BaHgZn2 (R3m)

BaHgZn2 was modelled from BaMgZn2 (R3m) by replacing Mg by Hg.

How was it computed?
The geometry is from r2SCAN (our DFT code, 500 eV cutoff) under symmetry constraints. Single-point runs followed with RPA@r2SCAN (VASP). Values from the hybrid HSE06 (our DFT code) and PBEsol (our DFT code) follow a separate relaxation.

Computing times, on virtual CPUs of a shared AMD EPYC server
Method | k-points | One run
r2SCAN (our DFT code) | 10×10×10 | 68 s on 1 CPU
r2SCAN (GPAW) | 10×10×10 | not given
PBEsol (our DFT code) | 10×10×10 | 48 s on 1 CPU
OFR2 (VASP) | 10×10×10 | not given
r2SCAN+SOC (our DFT code) | 10×10×10 | 2.4 min on 1 CPU
HISS (our DFT code) | 8×8×8 | 52 s on 6 CPUs
HSE06 (our DFT code) | 8×8×8 | 48 s on 6 CPUs
RPA@r2SCAN (VASP) | n/a | not given
One run is the wall time to compute the 4-atom cell from scratch, at fixed geometry with those k-points, plus any analysis of its bands, orbitals and charges, which differs between methods. The RPA's time for a cell covers about twenty starts of its program, on the primitive cell and several k-meshes, which count as one run.

The RPA's numerical error is about 5 meV per atom in a crystal with a clear gap and 15 in one without, or at times three times that, so it doesn't resolve smaller differences. The Fermi velocity is from interpolated bands, which at times puts it 10 to 20% too low. HSE06 tends to make a metal's bands too wide and its moments too large, so a GGA is often nearer to measurement. The density of states is a broadened average over interpolated bands, and can be 20% or more from the value at the Fermi level itself.

Where are the atoms?
The crystal is trigonal (R3m). Its primitive cell in extended XYZ format, in Å:
4
Lattice="0 3.9274 -2.2675 0 0 -4.5349 -5.9663 -1.3091 2.2675" pbc="T T T"
Hg -2.478 2.618 -4.535
Zn -3.434 1.309 -2.267
Zn -3.647 0 0
Ba -0.099 0 0

What is known of its stability?
At 0 K, PBEsol finds no imaginary vibration at the zone centre.

What does the calculation predict?
Property | Method and value
Formation energy (eV/atom) | r2SCAN gives −0.266, HSE06 gives −0.248, PBEsol gives −0.245, RPA@r2SCAN gives −0.233
Volume per atom (Å³) | r2SCAN gives 26.57, HSE06 gives 27.53, PBEsol gives 25.60
Bulk modulus (GPa) | PBEsol gives 43
Density of states at E_F (states/eV per atom) | r2SCAN gives 0.70, HSE06 gives 0.61, PBEsol gives 0.75
Shear modulus (GPa) | PBEsol gives 16
Debye temperature from elasticity (K) | PBEsol gives 163
Highest phonon at Γ (cm⁻¹) | HSE06 gives 148, PBEsol gives 166
Mean Fermi velocity (10⁵ m/s) | r2SCAN gives 4.5, HSE06 gives 5.0, PBEsol gives 4.2

It has no band gap in r2SCAN. It has none in HISS or HSE06 either.